Relaxed structures: Si3N4

One point defect at a time was put into Si3N4: N vacancy (site 1 of 2); Si vacancy; H interstitial. The perfect cell has 42 atoms. Its lattice was held, and the atoms relaxed.

A neutral N vacancy (site 1 of 2) in Si3N4 (P63/m), 42-atom cell, spin-polarized, relaxed in PBE (VASP):
{"group": "P-6", "cell": {"a": 7.661, "c": 8.776}, "sites": [["N", "1f", "2/3", "1/3", 0.5], ["N", "2h", "1/3", "2/3", 0.3276], ["N", "2i", "2/3", "1/3", 0.1664], ["N", "3j", 0.3272, 0.2952, 0], ["N", "3k", 0.0335, 0.3329, 0.5], ["N", "6l", 0.0335, 0.3337, 0.1662], ["N", "6l", 0.3289, 0.2959, 0.3332], ["Si", "3j", 0.183, 0.418, 0], ["Si", "3k", 0.4058, 0.2287, 0.5], ["Si", "6l", 0.1764, 0.4052, 0.3326], ["Si", "6l", 0.4058, 0.2289, 0.1659]]}

A neutral Si vacancy in Si3N4 (P63/m), 42-atom cell, spin-polarized, relaxed in PBE (VASP):
41
Lattice="7.6607 0 0 -3.8304 6.6344 0 0 0 8.7759" pbc="T T T"
N -1.463 6.478 0.631
Si 5.194 1.173 0.724
Si 2.221 1.514 0.732
N -1.037 2.178 0.719
N 3.814 2.226 0.718
Si 4.063 3.956 0.734
N 2.484 4.715 0.722
N 5.254 0.24 2.194
N 1.36 1.975 2.194
Si -0.254 2.664 2.194
N 0.14 4.343 2.194
N 4.89 4.264 2.194
Si 1.663 5.164 2.194
Si 5.194 1.173 3.664
Si 2.221 1.514 3.656
N -1.037 2.178 3.669
N 3.814 2.226 3.67
Si 4.063 3.956 3.654
N 2.484 4.715 3.666
N -1.463 6.478 3.757
N 5.248 0.22 5.126
N 1.381 2.004 5.128
Si -0.217 2.689 5.118
N 0.009 4.424 5.089
N 4.861 4.408 5.132
Si 1.614 5.126 5.119
Si -1.411 5.466 5.091
Si 5.212 1.174 6.582
Si 2.219 1.486 6.582
N -1.035 2.203 6.582
N 3.812 2.201 6.582
Si 4.034 3.93 6.582
N 2.444 4.664 6.582
N -1.436 6.39 6.582
N 5.248 0.22 8.038
N 1.381 2.004 8.036
Si -0.217 2.689 8.046
N 4.861 4.408 8.031
Si 1.614 5.126 8.045
N 0.009 4.424 8.075
Si -1.411 5.466 8.073

A neutral H interstitial in Si3N4 (P63/m), 42-atom cell, spin-polarized, relaxed in PBE (VASP):
43
Lattice="7.6607 0 0 -3.8304 6.6344 0 0 0 8.7759" pbc="T T T"
Si 5.238 1.123 0.733
Si 2.245 1.51 0.734
N -1.019 2.162 0.729
N 3.855 2.184 0.713
N 2.453 4.615 0.736
N -1.377 6.411 0.737
Si 4.021 3.888 0.813
N 5.263 0.175 2.194
N 1.399 1.951 2.192
Si -0.197 2.661 2.198
N 0.016 4.389 2.19
N 4.879 4.432 2.206
Si 1.616 5.071 2.2
Si -1.361 5.449 2.202
Si 5.235 1.133 3.657
Si 2.247 1.505 3.657
N -1.01 2.157 3.657
N 3.848 2.186 3.657
Si 4.045 3.915 3.657
N 2.456 4.626 3.657
N -1.388 6.406 3.657
N 5.263 0.175 5.119
N 1.399 1.951 5.121
Si -0.197 2.661 5.116
N 0.016 4.389 5.123
N 4.879 4.432 5.108
Si 1.616 5.071 5.113
Si -1.361 5.449 5.111
Si 4.021 3.888 6.5
Si 5.238 1.123 6.581
Si 2.245 1.51 6.58
N -1.019 2.162 6.584
N 3.855 2.184 6.6
N 2.453 4.615 6.578
N -1.377 6.411 6.576
N 5.244 0.163 8.045
N 1.399 1.944 8.045
Si -0.198 2.636 8.045
N 0.018 4.367 8.045
N 4.772 4.612 8.045
Si 1.621 5.06 8.045
Si -1.258 5.502 8.045
H 4.208 5.509 8.045
